YPtAuAg (I-4m2)

YPtAuAg was modelled from YPdAuAg (I-4m2) by replacing Pd by Pt.

Structure relaxed by r2SCAN in our DFT code. Relaxed separately: the hybrid HSE06 (our DFT code), PBEsol (our DFT code) and the machine-learned potential PET-OMat-S.

Computing times, on virtual CPUs of a shared Intel Xeon server
Method | k-points | One run
r2SCAN (our DFT code) | 12×12×12 | 2.8 min on 1 CPU
r2SCAN (VASP) | 12×12×12 | not given
PBEsol (our DFT code) | 12×12×12 | 1.9 min on 1 CPU
MS-PBEl (VASP) | 12×12×12 | not given
r2SCAN+rVV10 (our DFT code) | 12×12×12 | 2.5 min on 1 CPU
HSE06 (our DFT code) | 10×10×10 | 96 s on 8 CPUs
PET-OMat-S | n/a | under 1 s on 1 CPU
One run is the wall time to compute the 4-atom cell from scratch, at fixed geometry with those k-points, plus any analysis of its bands, orbitals and charges, which differs between methods.

The Fermi velocity is from interpolated bands, which at times puts it 10 to 20% too low. HSE06 tends to make a metal's bands too wide and its moments too large, so a GGA is often nearer to measurement. The density of states is a broadened average over interpolated bands, and can be 20% or more from the value at the Fermi level itself.

The crystal is tetragonal (I-4m2). Its primitive cell in fractional coordinates:
a, b, c = 5.16, 5.16, 5.16 Å; α, β, γ = 131.69°, 131.69°, 70.71°
Y 0 0 0
Pt 0.25 0.75 0.5
Ag 0.5 0.5 0
Au 0.75 0.25 0.5

Formation energy (eV/atom): r2SCAN gives −0.686, HSE06 gives −0.706, PBEsol gives −0.651, PET-OMat-S gives −0.669
Volume per atom (Å³): r2SCAN gives 18.76, HSE06 gives 18.73, PBEsol gives 18.14, PET-OMat-S gives 19.08
Bulk modulus (GPa): HSE06 gives 119, PBEsol gives 136, PET-OMat-S gives 116
Density of states at E_F (states/eV per atom): r2SCAN gives 0.49, HSE06 gives 0.32, PBEsol gives 0.36
Shear modulus (GPa): HSE06 gives 38, PBEsol gives 44, PET-OMat-S gives 33
Debye temperature from elasticity (K): HSE06 gives 216, PBEsol gives 231, PET-OMat-S gives 203
Highest phonon at Γ (cm⁻¹): r2SCAN gives 185, HSE06 gives 188, PBEsol gives 193, PET-OMat-S gives 181
Mean Fermi velocity (10⁵ m/s): r2SCAN gives 5.0, HSE06 gives 6.6, PBEsol gives 5.7

It has no band gap in r2SCAN. It has none in HSE06 either. BEEF-vdW in the program VASP has no result, as it relaxes the parent to another structure.

At 0 K, r2SCAN finds no imaginary vibration at the zone centre.